Sc2PCl2Br (P2/m)

The starting structure is that of GaTeCl (Pnnm), with Ga replaced by Sc and Te replaced by equal parts of P and Br in one ordered arrangement.

Method
Structure relaxed by PBE+D3(BJ) in a DFT program. Also run on that structure: the hybrid HSE06. Relaxed separately: the machine-learned potential PET-OMat-S+D3(BJ).

Computing times, on virtual CPUs of a shared Intel Xeon (Granite Rapids) server
Method | k-points | One run
PBE+D3(BJ) | 5×7×2 | 75 s on 1 CPU
r2SCAN+rVV10 | 5×7×2 | 88 s on 1 CPU
HSE06 | 3×4×1 | 3.4 min on 1 CPU
PET-OMat-S+D3(BJ) | n/a | under 1 s on 1 CPU
One run is the wall time to compute the 12-atom cell from scratch, at fixed geometry with those k-points, plus any analysis of its bands, orbitals and charges, which differs between methods.

A machine-learned potential finds that this structure, once disturbed, distorts and gains at least 209 meV per atom. The HSE06 k-mesh misses a band edge, which was reached by a step of 0.13 eV along the PBE+D3(BJ) bands. The formation energy's elemental references include the Br2 molecule and orthorhombic P. In PBE+D3(BJ), the conduction edge lies off the points of symmetry and was only roughly located, which at times puts the electron mass 10% or more off.

Structure
The crystal is monoclinic (P2/m). Its primitive cell in POSCAR format:
Sc2PCl2Br
1.0
6.0511 0 0.1765
0 4.1033 0
0.425 0 13.2008
P Cl Sc Br
2 4 4 2
Direct
0.8151 0 0.7995
0.1849 0 0.2005
0.258 0.5 0.947
0.7478 0 0.538
0.742 0.5 0.053
0.2522 0 0.462
0.3564 0.5 0.1268
0.0589 0 0.6453
0.9411 0 0.3547
0.6436 0.5 0.8732
0.3221 0.5 0.6807
0.6779 0.5 0.3193

Stability
At 0 K, PBE+D3(BJ) finds it unstable, with imaginary vibration at the zone centre (down to 55i cm⁻¹).

Properties
Band gap (eV): PBE+D3(BJ) gives 1.33, HSE06 gives 2.12
Formation energy (eV/atom): PBE+D3(BJ) gives −1.558, PET-OMat-S+D3(BJ) gives −1.632
Volume per atom (Å³): PBE+D3(BJ) gives 27.29, PET-OMat-S+D3(BJ) gives 27.06
Harmonic-mean electron mass (m_e): PBE+D3(BJ) gives 2.986

In PBE+D3(BJ) the gap is indirect; the conduction edge is mainly Sc d.